Relaxed structures: LaScZn2

In LaScZn2, every Zn atom was replaced by Al, Cu or Ga. Each began in the structure of LaScZn2, and the atoms and the lattice relaxed within its symmetry.

LaScZn2 (Fm-3m), relaxed in PBEsol (our DFT code):
{"group": "Fm-3m", "cell": {"a": 7.044}, "sites": [["La", "4a", 0, 0, 0], ["Sc", "4b", 0, 0, 0.5], ["Zn", "8c", 0.25, 0.25, 0.25]]}

LaScZn2 (Fm-3m), relaxed in vdW-DF3-opt1 (Quantum ESPRESSO):
{"group": "Fm-3m", "cell": {"a": 7.045}, "sites": [["La", "4a", 0, 0, 0], ["Sc", "4b", 0, 0, 0.5], ["Zn", "8c", 0.25, 0.25, 0.25]]}

LaScZn2 (Fm-3m), relaxed in TPSS (VASP):
{"group": "Fm-3m", "cell": {"a": 7.099}, "sites": [["La", "4a", 0, 0, 0], ["Sc", "4b", 0, 0, 0.5], ["Zn", "8c", 0.25, 0.25, 0.25]]}

LaScZn2 (Fm-3m), relaxed in LDA (CP2K):
{"group": "Fm-3m", "cell": {"a": 6.985}, "sites": [["La", "4a", 0, 0, 0], ["Sc", "4b", 0, 0, 0.5], ["Zn", "8c", 0.25, 0.25, 0.25]]}

LaScAl2 (Fm-3m), relaxed in vdW-DF3-opt1 (Quantum ESPRESSO):
{"group": "Fm-3m", "cell": {"a": 7.141}, "sites": [["Al", "8c", 0.25, 0.25, 0.25], ["La", "4a", 0, 0, 0], ["Sc", "4b", 0, 0, 0.5]]}

LaScAl2 (Fm-3m), relaxed in TPSS (VASP):
{"group": "Fm-3m", "cell": {"a": 7.153}, "sites": [["Al", "8c", 0.25, 0.25, 0.25], ["La", "4a", 0, 0, 0], ["Sc", "4b", 0, 0, 0.5]]}

LaScAl2 (Fm-3m), relaxed in LDA (CP2K):
{"group": "Fm-3m", "cell": {"a": 7.072}, "sites": [["Al", "8c", 0.25, 0.25, 0.25], ["La", "4a", 0, 0, 0], ["Sc", "4b", 0, 0, 0.5]]}

LaScCu2 (Fm-3m), unstable to distortion according to a learned potential, relaxed in PBEsol (our DFT code):
{"group": "Fm-3m", "cell": {"a": 6.849}, "sites": [["Cu", "8c", 0.25, 0.25, 0.25], ["La", "4a", 0, 0, 0], ["Sc", "4b", 0, 0, 0.5]]}

LaScCu2 (Fm-3m), unstable to distortion according to a learned potential, relaxed in vdW-DF3-opt1 (Quantum ESPRESSO):
{"group": "Fm-3m", "cell": {"a": 6.852}, "sites": [["Cu", "8c", 0.25, 0.25, 0.25], ["La", "4a", 0, 0, 0], ["Sc", "4b", 0, 0, 0.5]]}

LaScCu2 (Fm-3m), unstable to distortion according to a learned potential, relaxed in TPSS (VASP):
{"group": "Fm-3m", "cell": {"a": 6.915}, "sites": [["Cu", "8c", 0.25, 0.25, 0.25], ["La", "4a", 0, 0, 0], ["Sc", "4b", 0, 0, 0.5]]}

LaScCu2 (Fm-3m), unstable to distortion according to a learned potential, relaxed in LDA (CP2K):
{"group": "Fm-3m", "cell": {"a": 6.802}, "sites": [["Cu", "8c", 0.25, 0.25, 0.25], ["La", "4a", 0, 0, 0], ["Sc", "4b", 0, 0, 0.5]]}

LaScGa2 (Fm-3m), relaxed in vdW-DF3-opt1 (Quantum ESPRESSO):
{"group": "Fm-3m", "cell": {"a": 7.071}, "sites": [["Ga", "8c", 0.25, 0.25, 0.25], ["La", "4a", 0, 0, 0], ["Sc", "4b", 0, 0, 0.5]]}

LaScGa2 (Fm-3m), relaxed in TPSS (VASP):
{"group": "Fm-3m", "cell": {"a": 7.108}, "sites": [["Ga", "8c", 0.25, 0.25, 0.25], ["La", "4a", 0, 0, 0], ["Sc", "4b", 0, 0, 0.5]]}

LaScGa2 (Fm-3m), relaxed in LDA (CP2K):
{"group": "Fm-3m", "cell": {"a": 7.008}, "sites": [["Ga", "8c", 0.25, 0.25, 0.25], ["La", "4a", 0, 0, 0], ["Sc", "4b", 0, 0, 0.5]]}

LaScAl2 (Fm-3m), held on the lattice of LaScZn2, relaxed in r2SCAN (our DFT code):
{"group": "Fm-3m", "cell": {"a": 7.141}, "sites": [["Al", "8c", 0.25, 0.25, 0.25], ["La", "4a", 0, 0, 0], ["Sc", "4b", 0, 0, 0.5]]}

LaScAl2 (Fm-3m), held on the lattice of LaScZn2, relaxed in PBEsol (our DFT code):
{"group": "Fm-3m", "cell": {"a": 7.044}, "sites": [["Al", "8c", 0.25, 0.25, 0.25], ["La", "4a", 0, 0, 0], ["Sc", "4b", 0, 0, 0.5]]}

LaScAl2 (Fm-3m), held on the lattice of LaScZn2, relaxed in vdW-DF3-opt1 (Quantum ESPRESSO):
{"group": "Fm-3m", "cell": {"a": 7.045}, "sites": [["Al", "8c", 0.25, 0.25, 0.25], ["La", "4a", 0, 0, 0], ["Sc", "4b", 0, 0, 0.5]]}

LaScAl2 (Fm-3m), held on the lattice of LaScZn2, relaxed in TPSS (VASP):
{"group": "Fm-3m", "cell": {"a": 7.099}, "sites": [["Al", "8c", 0.25, 0.25, 0.25], ["La", "4a", 0, 0, 0], ["Sc", "4b", 0, 0, 0.5]]}

LaScAl2 (Fm-3m), held on the lattice of LaScZn2, relaxed in LDA (CP2K):
{"group": "Fm-3m", "cell": {"a": 6.985}, "sites": [["Al", "8c", 0.25, 0.25, 0.25], ["La", "4a", 0, 0, 0], ["Sc", "4b", 0, 0, 0.5]]}
